NbSnSeTe3 (P3m1)

NbSnSeTe3 was derived from NbMoSeTe3 (P3m1; itself made from Mo2SeTe3 by substitution) by replacing Mo by Sn.

Method
Our DFT code relaxed the cell in r2SCAN+rVV10, with our DFT code's soft PAW datasets, plane waves to 500 eV, Gaussian smearing of 0.1 eV. That geometry also served for the hybrid HSE06 (our DFT code). A copy was also relaxed with rVV10 (our DFT code).

Computing times, on virtual CPUs of a shared AMD EPYC server
Method | k-points | One run
r2SCAN+rVV10 (our DFT code) | 11×11×3 | 59 s on 1 CPU
rVV10 (our DFT code) | 11×11×3 | 40 s on 1 CPU
MS2 (GPAW) | 11×11×3 | not given
r2SCAN-L (VASP) | 11×11×3 | not given
HSE06 (our DFT code) | 9×9×3 | 2.1 min on 6 CPUs
PBEsol+DMFT (w2dynamics) | 10×10×2 | not given
One run is the wall time to compute the 6-atom cell from scratch, at fixed geometry with those k-points, plus any analysis of its bands, orbitals and charges, which differs between methods. DMFT's k-points and times are for primitive cells, which can have fewer atoms, and one run covers its bands and all the iterations of its loop.

A machine-learned potential finds that this structure, once disturbed, distorts and gains at least 59 meV per atom. HSE06 tends to make a metal's bands too wide and its moments too large, so a GGA is often nearer to measurement. The density of states is a broadened average over interpolated bands, and can be 20% or more from the value at the Fermi level itself.

Properties
Formation energy (eV/atom): r2SCAN+rVV10 gives −0.302, rVV10 gives −0.218
Volume per atom (Å³): r2SCAN+rVV10 gives 27.99, rVV10 gives 29.00
Density of states at E_F (states/eV per atom): r2SCAN+rVV10 gives 0.78, HSE06 gives 0.70, rVV10 gives 0.90
Highest phonon at Γ (cm⁻¹): r2SCAN+rVV10 gives 267, rVV10 gives 249

It has no band gap in r2SCAN+rVV10, and the states at the Fermi level are mainly Nb d and Te p. It has none in HSE06 either. Dynamical mean-field theory (PBEsol+DMFT in w2dynamics; U = 3 eV and J = 0.48 eV on Nb d; a static U of 3 eV on Se p and 2 eV on Te p) describes the paramagnet at 600 K. Such results depend on U and J, and some true Mott insulators stay metals. The paramagnet is a Fermi liquid. It has a mass enhancement of 1.1 and no large unscreened d moment.

Stability
At 0 K, r2SCAN+rVV10 finds no imaginary vibration at the zone centre, though rVV10 finds a vibration that is very soft or unstable.

Structure
The crystal is trigonal (P3m1). Its primitive cell in POSCAR format:
NbSnSeTe3
1.0
-1.8274 3.1652 0
-1.8274 -3.1652 0
0 0 14.5185
Se Nb Sn Te
1 1 1 3
Direct
0 0 0.1287
0.6667 0.3333 0.235
0 0 0.7576
0.6667 0.3333 0.9068
0.6667 0.3333 0.6078
0 0 0.3641